Relaxed structures: Pb2Mg6Se4Te3S

Biaxial strain was applied to Pb2Mg6Se4Te3S in the (001) plane. Positive strain is tensile. Indices refer to the conventional cell of the ordered crystal (Fmm2). The atoms and the rest of the lattice relaxed, so that the only stress is the imposed one.

Pb2Mg6Se4Te3S (Fmm2), -1% biaxial strain in the (001) plane, relaxed in HSE06 (VASP):
{"group": "Fmm2", "cell": {"a": 8.666, "b": 8.79, "c": 26.117}, "sites": [["Mg", "8c", 0, 0.2337, 0.9471], ["Mg", "8c", 0, 0.2479, 0.1844], ["Mg", "8d", 0.2485, 0, 0.5548], ["Pb", "8d", 0.214, 0, 0.8124], ["S", "4a", 0, 0, 0.8999], ["Se", "8b", 0.25, 0.25, 0.0012], ["Se", "8b", 0.25, 0.25, 0.2393], ["Te", "4a", 0, 0, 0.1197], ["Te", "4a", 0, 0, 0.381], ["Te", "4a", 0, 0, 0.6209]]}

Pb2Mg6Se4Te3S (Fmm2), -1% biaxial strain in the (001) plane, relaxed in PBEsol (VASP):
{"group": "Fmm2", "cell": {"a": 8.624, "b": 8.776, "c": 25.973}, "sites": [["Mg", "8c", 0, 0.2355, 0.0536], ["Mg", "8c", 0, 0.2478, 0.8151], ["Mg", "8d", 0.2486, 0, 0.4455], ["Pb", "8d", 0.2113, 0, 0.1876], ["S", "4a", 0, 0, 0.1002], ["Se", "8b", 0.25, 0.25, 0.2598], ["Se", "8b", 0.25, 0.25, 0.499], ["Te", "4a", 0, 0, 0.3787], ["Te", "4a", 0, 0, 0.6198], ["Te", "4a", 0, 0, 0.88]]}

Pb2Mg6Se4Te3S (Fmm2), -1% biaxial strain in the (001) plane, relaxed in r2SCAN (VASP):
{"group": "Fmm2", "cell": {"a": 8.652, "b": 8.774, "c": 26.156}, "sites": [["Mg", "8c", 0, 0.2347, 0.0529], ["Mg", "8c", 0, 0.2478, 0.8155], ["Mg", "8d", 0.2487, 0, 0.4452], ["Pb", "8d", 0.2115, 0, 0.1876], ["S", "4a", 0, 0, 0.0993], ["Se", "8b", 0.25, 0.25, 0.2608], ["Se", "8b", 0.25, 0.25, 0.4988], ["Te", "4a", 0, 0, 0.3791], ["Te", "4a", 0, 0, 0.6196], ["Te", "4a", 0, 0, 0.8803]]}

Pb2Mg6Se4Te3S (Fmm2), -2% biaxial strain in the (001) plane, relaxed in HSE06 (VASP):
{"group": "Fmm2", "cell": {"a": 8.579, "b": 8.701, "c": 26.446}, "sites": [["Mg", "8c", 0, 0.2341, 0.0531], ["Mg", "8c", 0, 0.248, 0.8155], ["Mg", "8d", 0.2486, 0, 0.4449], ["Pb", "8d", 0.2123, 0, 0.1877], ["S", "4a", 0, 0, 0.1003], ["Se", "8b", 0.25, 0.25, 0.2605], ["Se", "8b", 0.25, 0.25, 0.4987], ["Te", "4a", 0, 0, 0.379], ["Te", "4a", 0, 0, 0.6196], ["Te", "4a", 0, 0, 0.8801]]}

Pb2Mg6Se4Te3S (Fmm2), -2% biaxial strain in the (001) plane, relaxed in PBEsol (VASP):
{"group": "Fmm2", "cell": {"a": 8.537, "b": 8.688, "c": 26.32}, "sites": [["Mg", "8c", 0, 0.2359, 0.9462], ["Mg", "8c", 0, 0.2479, 0.185], ["Mg", "8d", 0.2487, 0, 0.5548], ["Pb", "8d", 0.2096, 0, 0.8123], ["S", "4a", 0, 0, 0.8996], ["Se", "8b", 0.25, 0.25, 0.001], ["Se", "8b", 0.25, 0.25, 0.2403], ["Te", "4a", 0, 0, 0.1202], ["Te", "4a", 0, 0, 0.3796], ["Te", "4a", 0, 0, 0.6213]]}

Pb2Mg6Se4Te3S (Fmm2), -2% biaxial strain in the (001) plane, relaxed in r2SCAN (VASP):
{"group": "Fmm2", "cell": {"a": 8.565, "b": 8.685, "c": 26.488}, "sites": [["Mg", "8c", 0, 0.235, 0.9469], ["Mg", "8c", 0, 0.2479, 0.1845], ["Mg", "8d", 0.2488, 0, 0.555], ["Pb", "8d", 0.2101, 0, 0.8122], ["S", "4a", 0, 0, 0.9005], ["Se", "8b", 0.25, 0.25, 0.0013], ["Se", "8b", 0.25, 0.25, 0.2394], ["Te", "4a", 0, 0, 0.1199], ["Te", "4a", 0, 0, 0.3799], ["Te", "4a", 0, 0, 0.621]]}

Pb2Mg6Se4Te3S (Fmm2), -3% biaxial strain in the (001) plane, relaxed in HSE06 (VASP):
{"group": "Fmm2", "cell": {"a": 8.491, "b": 8.612, "c": 26.764}, "sites": [["Mg", "8c", 0, 0.2344, 0.9467], ["Mg", "8c", 0, 0.248, 0.1845], ["Mg", "8d", 0.2486, 0, 0.5553], ["Pb", "8d", 0.2108, 0, 0.8121], ["S", "4a", 0, 0, 0.8995], ["Se", "8b", 0.25, 0.25, 0.0013], ["Se", "8b", 0.25, 0.25, 0.2397], ["Te", "4a", 0, 0, 0.1201], ["Te", "4a", 0, 0, 0.3798], ["Te", "4a", 0, 0, 0.6211]]}

Pb2Mg6Se4Te3S (Fmm2), -3% biaxial strain in the (001) plane, relaxed in PBEsol (VASP):
{"group": "Fmm2", "cell": {"a": 8.45, "b": 8.599, "c": 26.657}, "sites": [["Mg", "8c", 0, 0.2362, 0.054], ["Mg", "8c", 0, 0.248, 0.815], ["Mg", "8d", 0.2489, 0, 0.445], ["Pb", "8d", 0.2082, 0, 0.1878], ["S", "4a", 0, 0, 0.1007], ["Se", "8b", 0.25, 0.25, 0.2595], ["Se", "8b", 0.25, 0.25, 0.4989], ["Te", "4a", 0, 0, 0.3786], ["Te", "4a", 0, 0, 0.6209], ["Te", "4a", 0, 0, 0.8796]]}

Pb2Mg6Se4Te3S (Fmm2), -3% biaxial strain in the (001) plane, relaxed in r2SCAN (VASP):
{"group": "Fmm2", "cell": {"a": 8.477, "b": 8.596, "c": 26.81}, "sites": [["Mg", "8c", 0, 0.2354, 0.9467], ["Mg", "8c", 0, 0.248, 0.1846], ["Mg", "8d", 0.2489, 0, 0.5552], ["Pb", "8d", 0.2088, 0, 0.8122], ["S", "4a", 0, 0, 0.9002], ["Se", "8b", 0.25, 0.25, 0.0013], ["Se", "8b", 0.25, 0.25, 0.2395], ["Te", "4a", 0, 0, 0.1201], ["Te", "4a", 0, 0, 0.3795], ["Te", "4a", 0, 0, 0.6211]]}

Pb2Mg6Se4Te3S (Fmm2), -3% biaxial strain in the (001) plane, other dimensions held, relaxed in HSE06 (VASP):
{"group": "Fmm2", "cell": {"a": 8.491, "b": 8.612, "c": 25.779}, "sites": [["Mg", "8c", 0, 0.2383, 0.9469], ["Mg", "8c", 0, 0.2481, 0.1846], ["Mg", "8d", 0.2496, 0, 0.5546], ["Pb", "8d", 0.2069, 0, 0.8123], ["S", "4a", 0, 0, 0.9019], ["Se", "8b", 0.25, 0.25, 0.0012], ["Se", "8b", 0.25, 0.25, 0.2396], ["Te", "4a", 0, 0, 0.1201], ["Te", "4a", 0, 0, 0.3788], ["Te", "4a", 0, 0, 0.6208]]}

Pb2Mg6Se4Te3S (Fmm2), -3% biaxial strain in the (001) plane, other dimensions held, relaxed in PBEsol (VASP):
{"group": "Fmm2", "cell": {"a": 8.45, "b": 8.599, "c": 25.613}, "sites": [["Mg", "8c", 0, 0.241, 0.0539], ["Mg", "8c", 0, 0.2484, 0.8149], ["Mg", "8d", 0.2498, 0, 0.9457], ["Pb", "8d", 0.2033, 0, 0.1876], ["S", "4a", 0, 0, 0.0977], ["Se", "8b", 0.25, 0.25, 0.2595], ["Se", "8b", 0.25, 0.25, 0.4991], ["Te", "4a", 0, 0, 0.3791], ["Te", "4a", 0, 0, 0.6224], ["Te", "4a", 0, 0, 0.8795]]}

Pb2Mg6Se4Te3S (Fmm2), -3% biaxial strain in the (001) plane, other dimensions held, relaxed in r2SCAN (VASP):
{"group": "Fmm2", "cell": {"a": 8.477, "b": 8.596, "c": 25.814}, "sites": [["Mg", "8c", 0, 0.2393, 0.9469], ["Mg", "8c", 0, 0.2481, 0.1847], ["Mg", "8d", 0.2499, 0, 0.5545], ["Pb", "8d", 0.2049, 0, 0.8124], ["S", "4a", 0, 0, 0.9026], ["Se", "8b", 0.25, 0.25, 0.0012], ["Se", "8b", 0.25, 0.25, 0.2394], ["Te", "4a", 0, 0, 0.1201], ["Te", "4a", 0, 0, 0.3785], ["Te", "4a", 0, 0, 0.6207]]}
